Relaxed structures: In3GaAl2P6

One point defect at a time was put into In3GaAl2P6: P vacancy (site 2 of 6); P vacancy (site 5 of 6). The perfect cell has 24 atoms. Its lattice was held, and the atoms relaxed.

A neutral P vacancy (site 2 of 6) in In3GaAl2P6 (Pm), 24-atom cell, spin-polarized, relaxed in r2SCAN (VASP):
23
Lattice="5.6811 4.0098 0.0003 -5.6811 4.0098 -0.0003 0.0005 4.0098 12.0521" pbc="T T T"
Al -0.105 3.978 0.047
Al 5.576 4.042 0.047
P 1.28 2.005 0.136
P 1.197 6.015 0.069
P -1.559 3.993 1.926
P 4.122 4.027 1.926
Ga 2.751 6.015 1.917
Ga -2.877 6.015 1.967
In -0.012 4.013 3.982
P 1.549 6.015 3.986
In -0.012 8.017 3.982
P -4.108 6.015 4.052
Al -2.499 6.015 5.769
Al 2.847 6.015 5.998
P -1.434 3.955 6.13
P -1.434 8.075 6.13
P 1.535 6.015 7.947
In 0.26 3.823 8.198
In 0.26 8.206 8.198
In -3.236 6.015 9.792
In 2.886 6.015 10.131
P -1.419 7.908 10.125
P 4.262 8.132 10.126

A neutral P vacancy (site 2 of 6) in In3GaAl2P6 (Pm), 24-atom cell, spin-polarized, relaxed in PBEsol (VASP):
23
Lattice="5.659 4.0016 0.0004 -5.659 4.0016 -0.0004 0.0009 4.0016 12.028" pbc="T T T"
Al -0.095 3.971 0.042
Al 5.564 4.032 0.043
P 1.286 2.001 0.135
P 1.214 6.002 0.056
P -1.555 3.988 1.922
P 4.104 4.015 1.922
Ga 2.745 6.002 1.917
Ga -2.871 6.002 1.979
In -0.026 4.009 3.978
P -4.11 6.002 4.049
P 1.536 6.002 3.974
In -0.026 7.996 3.978
Al -2.573 6.002 5.85
Al 2.835 6.002 5.989
P -1.432 3.949 6.125
P -1.432 8.056 6.125
P 1.519 6.002 7.941
In 0.271 3.788 8.144
In 0.271 8.217 8.144
In -3.179 6.002 9.777
In 2.875 6.002 10.11
P -1.392 7.903 10.079
P 4.267 8.104 10.08

A neutral P vacancy (site 5 of 6) in In3GaAl2P6 (Pm), 24-atom cell, spin-polarized, relaxed in r2SCAN (VASP):
23
Lattice="5.6811 4.0098 0.0003 -5.6811 4.0098 -0.0003 0.0005 4.0098 12.0521" pbc="T T T"
Al 0.015 4.01 0.071
P 1.373 2.024 0.201
P 1.373 5.995 0.201
Al 0.081 8.02 0.325
P -1.457 4.01 1.94
Ga -2.852 5.915 2.095
Ga 2.829 6.114 2.095
In -0.348 8.02 3.338
In 0.065 4.01 4.022
P -4.221 5.9 3.992
P 1.46 6.129 3.992
P -1.562 8.02 5.745
Al -2.85 6.003 5.944
Al 2.831 6.027 5.944
P -1.522 4.01 6.053
In -0.012 8.02 7.828
P -4.131 6.01 7.949
P 1.55 6.019 7.949
In 0.012 4.01 8.119
P -1.253 8.02 10.109
In -2.81 6.016 10.152
In 2.871 6.013 10.153
P 4.415 8.02 10.393

A neutral P vacancy (site 5 of 6) in In3GaAl2P6 (Pm), 24-atom cell, spin-polarized, relaxed in PBEsol (VASP):
23
Lattice="5.659 4.0016 0.0004 -5.659 4.0016 -0.0004 0.0009 4.0016 12.028" pbc="T T T"
Al 0.019 4.002 0.068
P 1.381 2.022 0.208
P 1.381 5.982 0.208
Al 0.081 8.003 0.338
P -1.448 4.002 1.943
Ga -2.818 5.926 2.099
Ga 2.841 6.079 2.099
In -0.375 8.003 3.317
In 0.072 4.002 4.015
P -4.219 5.872 3.976
P 1.44 6.133 3.977
P -1.556 8.003 5.718
Al -2.845 5.987 5.929
Al 2.814 6.018 5.93
P -1.509 4.002 6.043
In -0.019 8.003 7.804
P -4.12 5.996 7.939
P 1.539 6.009 7.94
In 0.01 4.002 8.109
In -2.801 6.004 10.133
In 2.858 6.001 10.134
P -1.251 8.003 10.076
P 4.399 8.003 10.374
